Relaxed structures: HfC

The outermost plane of Hf on both faces of a (110) film of HfC was replaced by Ti, Zr or Nb. The film has 12 atoms in its cell. They relaxed, at the in-plane lattice that an earlier step gave it.

A (110) film of HfC, about 10 Å thick, relaxed in PBE (VASP):
12
Lattice="3.286 0 0 0 4.6471 0 0 0 21.2326" pbc="T T F"
C 1.643 0 6.587
Hf 1.643 2.324 6.662
Hf 0 0 8.109
C 0 2.324 8.082
C 1.643 0 9.82
Hf 1.643 2.324 9.848
Hf 0 0 11.385
C 0 2.324 11.412
Hf 1.643 2.324 13.124
C 1.643 0 13.15
Hf 0 0 14.57
C 0 2.324 14.645

A (110) film of HfC, about 10 Å thick, with Ti for the outermost Hf, relaxed in PBE (VASP):
12
Lattice="3.286 0 0 0 4.6471 0 0 0 21.058" pbc="T T F"
C 1.643 0 6.537
Ti 1.643 2.324 6.719
Hf 0 0 8.009
C 0 2.324 7.984
C 1.643 0 9.739
Hf 1.643 2.324 9.77
Hf 0 0 11.288
C 0 2.324 11.319
Hf 1.643 2.324 13.049
C 1.643 0 13.074
Ti 0 0 14.339
C 0 2.324 14.521

A (110) film of HfC, about 10 Å thick, with Zr for the outermost Hf, relaxed in PBE (VASP):
12
Lattice="3.286 0 0 0 4.6471 0 0 0 21.058" pbc="T T F"
C 1.643 0 6.51
Zr 1.643 2.324 6.539
Hf 0 0 8.027
C 0 2.324 8
C 1.643 0 9.737
Hf 1.643 2.324 9.756
Hf 0 0 11.302
C 0 2.324 11.321
Hf 1.643 2.324 13.031
C 1.643 0 13.058
Zr 0 0 14.518
C 0 2.324 14.548

A (110) film of HfC, about 10 Å thick, with Nb for the outermost Hf, relaxed in PBE (VASP):
12
Lattice="3.286 0 0 0 4.6471 0 0 0 21.058" pbc="T T F"
C 1.643 0 6.472
Nb 1.643 2.324 6.667
Hf 0 0 8.031
C 0 2.324 8.008
C 1.643 0 9.716
Hf 1.643 2.324 9.758
Hf 0 0 11.299
C 0 2.324 11.342
C 1.643 0 13.05
Hf 1.643 2.324 13.027
Nb 0 0 14.391
C 0 2.324 14.586
